Relaxed structures: Sc4Rh3Cu

In Sc4Rh3Cu, every Rh atom was replaced by Ni or Au. Each began in the structure of Sc4Rh3Cu, and the atoms and the lattice relaxed within its symmetry.

Sc4Rh3Cu (P4/mmm), relaxed in r2SCAN (VASP):
{"group": "P4/mmm", "cell": {"a": 3.203, "c": 13.072}, "sites": [["Cu", "1d", 0.5, 0.5, 0.5], ["Rh", "1c", 0.5, 0.5, 0], ["Rh", "2h", 0.5, 0.5, 0.249], ["Sc", "2g", 0, 0, 0.1243], ["Sc", "2g", 0, 0, 0.3731]]}

Sc4Rh3Cu (P4/mmm), relaxed in PBEsol (GPAW):
{"group": "P4/mmm", "cell": {"a": 3.177, "c": 12.967}, "sites": [["Cu", "1d", 0.5, 0.5, 0.5], ["Rh", "1c", 0.5, 0.5, 0], ["Rh", "2h", 0.5, 0.5, 0.2493], ["Sc", "2g", 0, 0, 0.1243], ["Sc", "2g", 0, 0, 0.3732]]}

Sc4Rh3Cu (P4/mmm), relaxed in LDA (VASP):
{"group": "P4/mmm", "cell": {"a": 3.142, "c": 12.824}, "sites": [["Cu", "1d", 0.5, 0.5, 0.5], ["Rh", "1c", 0.5, 0.5, 0], ["Rh", "2h", 0.5, 0.5, 0.2494], ["Sc", "2g", 0, 0, 0.1245], ["Sc", "2g", 0, 0, 0.3737]]}

Sc4Rh3Cu (P4/mmm), relaxed in vdW-DF3-opt1 (Quantum ESPRESSO):
{"group": "P4/mmm", "cell": {"a": 3.176, "c": 12.946}, "sites": [["Cu", "1d", 0.5, 0.5, 0.5], ["Rh", "1c", 0.5, 0.5, 0], ["Rh", "2h", 0.5, 0.5, 0.2494], ["Sc", "2g", 0, 0, 0.1245], ["Sc", "2g", 0, 0, 0.3736]]}

Sc4Au3Cu (P4/mmm), relaxed in LDA (VASP):
{"group": "P4/mmm", "cell": {"a": 3.288, "c": 13.165}, "sites": [["Au", "1c", 0.5, 0.5, 0], ["Au", "2h", 0.5, 0.5, 0.257], ["Cu", "1d", 0.5, 0.5, 0.5], ["Sc", "2g", 0, 0, 0.1282], ["Sc", "2g", 0, 0, 0.3836]]}

Sc4Au3Cu (P4/mmm), relaxed in vdW-DF3-opt1 (Quantum ESPRESSO):
{"group": "P4/mmm", "cell": {"a": 3.322, "c": 13.307}, "sites": [["Au", "1c", 0.5, 0.5, 0], ["Au", "2h", 0.5, 0.5, 0.2566], ["Cu", "1d", 0.5, 0.5, 0.5], ["Sc", "2g", 0, 0, 0.1282], ["Sc", "2g", 0, 0, 0.3837]]}
